Computed properties of Al2B2NAs3 (Amm2)

This crystal was built from Ga2B2NAs3 (Amm2; itself made from GaAs by substitution) by replacing Ga by Al.

Method
Structure relaxed by r2SCAN in our DFT code. Relaxed separately: the hybrid HSE06 (our DFT code) and PBEsol (our DFT code).

Computing times, on virtual CPUs of a shared AMD EPYC server
Method | k-points | One run
r2SCAN (our DFT code) | 10×6×6 | 68 s on 1 CPU
r2SCAN (VASP) | 10×6×6 | not given
PBEsol (our DFT code) | 10×6×6 | 44 s on 1 CPU
rSCAN (VASP) | 10×6×6 | not given
HSE06 (our DFT code) | 8×5×5 | 2.2 min on 2 CPUs
One run is the wall time to compute the 8-atom cell from scratch, at fixed geometry with those k-points, plus any analysis of its bands, orbitals and charges, which differs between methods.

A machine-learned potential finds that this structure, once disturbed, distorts and gains at least 202 meV per atom. HSE06 tends to make a metal's bands too wide and its moments too large, so a GGA is often nearer to measurement. The density of states is a broadened average over interpolated bands, and can be 20% or more from the value at the Fermi level itself.

Properties
Method | Formation energy (eV/atom) | Volume per atom (Å³) | Density of states at E_F (states/eV per atom) | Highest phonon at Γ (cm⁻¹)
r2SCAN | −0.041 | 15.41 | 0.12 | n/a
HSE06 | 0.002 | 15.29 | 0.09 | 703
PBEsol | 0.034 | 15.13 | 0.19 | 664

It has no band gap in r2SCAN. It has none in HSE06 either. The machine-learned potential MACE-MPA-0 has no result, as it relaxes the parent to another structure.

Stability
At 0 K, PBEsol finds it unstable, with imaginary vibration at the zone centre (down to 550i cm⁻¹).

Structure
data_Al2B2NAs3
_symmetry_space_group_name_H-M 'Amm2'
_symmetry_Int_Tables_number 38
_cell_length_a 3.448
_cell_length_b 7
_cell_length_c 10.214
_cell_angle_alpha 90
_cell_angle_beta 90
_cell_angle_gamma 90
loop_
_atom_site_label
_atom_site_fract_x
_atom_site_fract_y
_atom_site_fract_z
B1 0 0 0.9998
B2 0 0 0.4811
N1 0.5 0 0.3844
Al1 0.5 0.214 0.2687
As1 0 0.2502 0.1045
As2 0.5 0 0.8882